Computed properties of In2B5N6P (R3m)

In2B5N6P was modelled from Ga2B5N6P (R3m; itself made from BN by substitution) by replacing Ga by In.

Structure relaxed by r2SCAN in our DFT code. Relaxed separately: the hybrid HSE06 (our DFT code) and PBEsol (our DFT code).

Computing times, on virtual CPUs of a shared AMD EPYC server
Method | k-points | One run
r2SCAN (our DFT code) | 12×12×12 | 3.3 min on 1 CPU
PBEsol (our DFT code) | 12×12×12 | 2.3 min on 1 CPU
MS-B86bl (VASP) | 12×12×12 | not given
r2SCAN+SOC (our DFT code) | 12×12×12 | 3.4 min on 2 CPUs
HSE06 (our DFT code) | 11×11×11 | 62 s on 16 CPUs
HSE12s (our DFT code) | 11×11×11 | 1.8 min on 16 CPUs
One run is the wall time to compute the 14-atom cell from scratch, at fixed geometry with those k-points, plus any analysis of its bands, orbitals and charges, which differs between methods.

The formation energy's elemental references include orthorhombic P. HSE06 tends to make a metal's bands too wide and its moments too large, so a GGA is often nearer to measurement. The density of states is a broadened average over interpolated bands, and can be 20% or more from the value at the Fermi level itself.

The crystal is trigonal (R3m). Its primitive cell in extended XYZ format, in Å:
14
Lattice="1.4641 2.5358 0 -1.4641 2.5358 0 0 -1.6906 17.4555" pbc="T T T"
B 0 0 0.199
B 0 0 14.884
B 0 3.381 9.602
B 0 0 7.552
B 0 1.691 5.501
N 0 1.691 14.415
N 0 3.381 11.063
N 0 0 9.046
N 0 1.691 7.003
N 0 3.381 4.986
N 0 0 1.687
P 0 0 16.844
In 0 1.691 12.201
In 0 3.381 2.841

At 0 K, r2SCAN finds no imaginary vibration at the zone centre.

Property | Method and value
Formation energy (eV/atom) | r2SCAN gives −0.116, HSE06 gives −0.019, PBEsol gives −0.140
Volume per atom (Å³) | r2SCAN gives 9.26, HSE06 gives 9.15, PBEsol gives 9.12
Bulk modulus (GPa) | PBEsol gives 210
Density of states within 0.4 eV of E_F (states/eV per atom) | r2SCAN gives 0.12, HSE06 gives 0.09, PBEsol gives 0.18
Shear modulus (GPa) | PBEsol gives 89
Debye temperature from elasticity (K) | PBEsol gives 661

It has no band gap in r2SCAN. It has none in HSE06 or HSE12s either. The machine-learned potential PET-MAD-S 1.6 disagrees on the shear modulus, giving 47 GPa. Local-orbital LDA in the program CP2K disagrees on the formation energy, giving −0.355 eV/atom. The tight-binding model GFN1-xTB has no result, as it relaxes the parent to another structure.